Relaxed structures: PbZrO3

Biaxial strain was applied to PbZrO3 in the (010) plane. Positive strain is tensile. The atoms and the rest of the lattice relaxed, so that the only stress is the imposed one.

PbZrO3 (Amm2), -1% biaxial strain in the (010) plane, relaxed in PBEsol (VASP):
{"group": "Amm2", "cell": {"a": 4.077, "b": 5.911, "c": 5.935}, "sites": [["O", "2a", 0, 0, 0.5584], ["O", "4e", 0.5, 0.2329, 0.7944], ["Pb", "2a", 0, 0, 0.9543], ["Zr", "2b", 0.5, 0, 0.5055]]}

PbZrO3 (Amm2), -0.5% biaxial strain in the (010) plane, relaxed in PBEsol (VASP):
{"group": "Amm2", "cell": {"a": 4.097, "b": 5.887, "c": 5.965}, "sites": [["O", "2a", 0, 0, 0.558], ["O", "4e", 0.5, 0.2332, 0.7949], ["Pb", "2a", 0, 0, 0.9525], ["Zr", "2b", 0.5, 0, 0.5067]]}

PbZrO3 (Amm2), +0.5% biaxial strain in the (010) plane, relaxed in PBEsol (VASP):
{"group": "Amm2", "cell": {"a": 4.138, "b": 5.84, "c": 6.025}, "sites": [["O", "2a", 0, 0, 0.5575], ["O", "4e", 0.5, 0.2339, 0.7958], ["Pb", "2a", 0, 0, 0.9488], ["Zr", "2b", 0.5, 0, 0.5091]]}

PbZrO3 (Amm2), +1% biaxial strain in the (010) plane, relaxed in PBEsol (VASP):
{"group": "Amm2", "cell": {"a": 4.159, "b": 5.818, "c": 6.055}, "sites": [["O", "2a", 0, 0, 0.5573], ["O", "4e", 0.5, 0.2343, 0.7963], ["Pb", "2a", 0, 0, 0.9469], ["Zr", "2b", 0.5, 0, 0.5101]]}

PbZrO3 (Amm2), +1% biaxial strain in the (010) plane, other dimensions held, relaxed in PBEsol (VASP):
{"group": "Amm2", "cell": {"a": 4.159, "b": 5.864, "c": 6.055}, "sites": [["O", "2a", 0, 0, 0.5575], ["O", "4e", 0.5, 0.2343, 0.7969], ["Pb", "2a", 0, 0, 0.9463], ["Zr", "2b", 0.5, 0, 0.5094]]}
